Relaxed structures: MgScNb2N4

One point defect at a time was put into MgScNb2N4: Sc-on-Mg antisite; Sc vacancy. The perfect cell has 32 atoms. Its lattice was held, and the atoms relaxed.

MgScNb2N4 (P2/m), relaxed in r2SCAN:
{"group": "P2/m", "cell": {"a": 5.326, "b": 3.085, "c": 5.486, "beta": 108.98}, "sites": [["Mg", "1a", 0, 0, 0], ["N", "2m", 0.2462, 0, 0.7483], ["N", "2n", 0.2497, 0.5, 0.254], ["Nb", "1f", 0, 0.5, 0.5], ["Nb", "1g", 0.5, 0, 0.5], ["Sc", "1e", 0.5, 0.5, 0]]}

MgScNb2N4 (P2/m), relaxed in PBEsol:
{"group": "P2/m", "cell": {"a": 5.294, "b": 3.065, "c": 5.459, "beta": 108.95}, "sites": [["Mg", "1a", 0, 0, 0], ["N", "2m", 0.2465, 0, 0.748], ["N", "2n", 0.2498, 0.5, 0.254], ["Nb", "1f", 0, 0.5, 0.5], ["Nb", "1g", 0.5, 0, 0.5], ["Sc", "1e", 0.5, 0.5, 0]]}

A neutral Sc-on-Mg antisite in MgScNb2N4 (P2/m), 32-atom cell, relaxed in r2SCAN:
{"group": "C2/m", "cell": {"a": 10.652, "b": 12.341, "c": 6.281, "beta": 124.32}, "sites": [["Mg", "2b", 0, 0.5, 0], ["Mg", "4g", 0, 0.253, 0], ["N", "4i", 0.2465, 0.5, 0.2484], ["N", "4i", 0.247, 0.5, 0.7467], ["N", "8j", 0.0004, 0.1271, 0.7556], ["N", "8j", 0.0038, 0.3753, 0.2606], ["N", "8j", 0.2492, 0.2495, 0.252], ["Nb", "2c", 0, 0, 0.5], ["Nb", "2d", 0, 0.5, 0.5], ["Nb", "4h", 0, 0.2392, 0.5], ["Nb", "8j", 0.2481, 0.1249, 0.5004], ["Sc", "2a", 0, 0, 0], ["Sc", "8j", 0.2476, 0.3743, 0.9983]]}

A neutral Sc-on-Mg antisite in MgScNb2N4 (P2/m), 32-atom cell, relaxed in PBEsol:
{"group": "C2/m", "cell": {"a": 10.589, "b": 12.258, "c": 6.25, "beta": 124.3}, "sites": [["Mg", "2b", 0, 0.5, 0], ["Mg", "4g", 0, 0.2524, 0], ["N", "4i", 0.2476, 0.5, 0.7472], ["N", "4i", 0.2476, 0.5, 0.25], ["N", "8j", 0, 0.1267, 0.7531], ["N", "8j", 0.0035, 0.375, 0.2591], ["N", "8j", 0.2493, 0.2497, 0.2521], ["Nb", "2c", 0, 0, 0.5], ["Nb", "2d", 0, 0.5, 0.5], ["Nb", "4h", 0, 0.2422, 0.5], ["Nb", "8j", 0.2487, 0.125, 0.4998], ["Sc", "2a", 0, 0, 0], ["Sc", "8j", 0.248, 0.3744, 0.999]]}

A neutral Sc vacancy in MgScNb2N4 (P2/m), 32-atom cell, relaxed in r2SCAN:
{"group": "C2/m", "cell": {"a": 10.652, "b": 12.341, "c": 6.281, "beta": 124.32}, "sites": [["Mg", "8j", 0.2408, 0.1222, 0.9955], ["N", "4i", 0.24, 0.5, 0.7256], ["N", "4i", 0.2475, 0, 0.749], ["N", "8j", 0.0003, 0.3745, 0.7528], ["N", "8j", 0.0043, 0.1301, 0.272], ["N", "8j", 0.2468, 0.2509, 0.7428], ["Nb", "2c", 0, 0, 0.5], ["Nb", "2d", 0, 0.5, 0.5], ["Nb", "4h", 0, 0.2626, 0.5], ["Nb", "8j", 0.2423, 0.1216, 0.4929], ["Sc", "2b", 0, 0.5, 0], ["Sc", "4g", 0, 0.2441, 0]]}

A neutral Sc vacancy in MgScNb2N4 (P2/m), 32-atom cell, relaxed in PBEsol:
{"group": "C2/m", "cell": {"a": 10.589, "b": 12.258, "c": 6.25, "beta": 124.3}, "sites": [["Mg", "8j", 0.2414, 0.1221, 0.9965], ["N", "4i", 0.2413, 0.5, 0.7278], ["N", "4i", 0.2468, 0, 0.7469], ["N", "8j", 0.0005, 0.3749, 0.7522], ["N", "8j", 0.0048, 0.1289, 0.2714], ["N", "8j", 0.2474, 0.2505, 0.744], ["Nb", "2c", 0, 0, 0.5], ["Nb", "2d", 0, 0.5, 0.5], ["Nb", "4h", 0, 0.2599, 0.5], ["Nb", "8j", 0.2449, 0.1225, 0.4944], ["Sc", "2b", 0, 0.5, 0], ["Sc", "4g", 0, 0.2444, 0]]}
